Ba2TiTe4 (I4/mmm)

Ba2TiTe4 was modelled from Ba2ZrTe4 (I4/mmm; itself made from Ba2HfS4 by substitution) by replacing Zr by Ti.

Method
We optimised the atoms and lattice with plane-wave PBEsol in VASP, keeping the symmetry. For comparison we relaxed it with the machine-learned potential MACE-MPA-0.

Computing times, on virtual CPUs of a shared server
Method | k-points | One run
PBEsol (VASP) | 7×7×7 | 5.1 min on 1 CPU
MACE-MPA-0 | n/a | under 1 s on 1 CPU
One run is the wall time to compute the 7-atom cell from scratch, at fixed geometry with those k-points, plus any analysis of its bands, orbitals and charges, which differs between methods.

A machine-learned potential finds that this structure, once disturbed, distorts and gains at least 8 meV per atom. The density of states is a broadened average over interpolated bands, and can be 20% or more from the value at the Fermi level itself. The orbitals' densities at the program's own Fermi level add up to more than the PBEsol density of states. Two such values in three are over 10% too low, and some by half.

Properties
Property | PBEsol | MACE-MPA-0
Formation energy (eV/atom) | −1.224 | −1.276
Volume per atom (Å³) | 34.46 | 36.56
Bulk modulus (GPa) | n/a | 36
Density of states at E_F (states/eV per atom) | 0.19 | n/a

It has no band gap in PBEsol, and the states at the Fermi level are mainly Ti d and Te p.

Stability
At 0 K, MACE-MPA-0 finds a vibration that is very soft or unstable.

Structure
The crystal is tetragonal (I4/mmm). Its primitive cell in JSON:
{"lattice_angstrom": [[0.0, -5.2659, 0.0], [-5.2659, 0.0, 0.0], [2.6329, -2.6329, -8.6986]], "species": ["Ti", "Te", "Te", "Te", "Te", "Ba", "Ba"], "fractional": [[0.0, 0.0, 0.0], [0.5, 0.0, 0.0], [0.0, 0.5, 0.0], [0.8358, 0.1642, 0.3285], [0.1642, 0.8358, 0.6715], [0.358, 0.642, 0.2839], [0.642, 0.358, 0.7161]]}